Computed properties of TaNb2TiC3 (R3m)

TaNb2TiC3 was derived from TaNb2VC3 (R3m; itself made from Nb4C3 by substitution) by replacing V by Ti.

How was it computed?
Structure relaxed by PBE in a DFT program. Relaxed separately: the machine-learned potential MACE-MPA-0.

Computing times, on virtual CPUs of a shared Intel Xeon (Granite Rapids) server
Method | k-points | One run
PBE | 12×12×12 | 2.1 min on 1 CPU
r2SCAN+SOC | 12×12×12 | 7.1 min on 2 CPUs
MACE-MPA-0 | n/a | under 1 s on 1 CPU
One run is the wall time to compute the 7-atom cell from scratch, at fixed geometry with those k-points, plus any analysis of its bands, orbitals and charges, which differs between methods.

The density of states is a broadened average over interpolated bands, and can be 20% or more from the value at the Fermi level itself. The formation energy's elemental references include diamond-cubic C.

What does the calculation predict?
Property | Method and value
Formation energy (eV/atom) | PBE gives −0.658, MACE-MPA-0 gives −0.623
Volume per atom (Å³) | PBE gives 12.30, MACE-MPA-0 gives 12.34
Bulk modulus (GPa) | MACE-MPA-0 gives 236
Density of states at E_F (states/eV per atom) | PBE gives 0.52

It has no band gap in PBE, and the states at the Fermi level are mainly Ti d and Nb d.

What is known of its stability?
At 0 K, MACE-MPA-0 finds no imaginary vibration in a supercell of 28 atoms.

Where are the atoms?
data_TaNb2TiC3
_symmetry_space_group_name_H-M 'R3m'
_symmetry_Int_Tables_number 160
_cell_length_a 3.131
_cell_length_b 3.131
_cell_length_c 30.431
_cell_angle_alpha 90
_cell_angle_beta 90
_cell_angle_gamma 120
loop_
_atom_site_label
_atom_site_fract_x
_atom_site_fract_y
_atom_site_fract_z
C1 0 0 0.2469
C2 0 0 0.0004
C3 0 0 0.7534
Ti1 0 0 0.124
Nb1 0 0 0.6233
Nb2 0 0 0.8744
Ta1 0 0 0.3776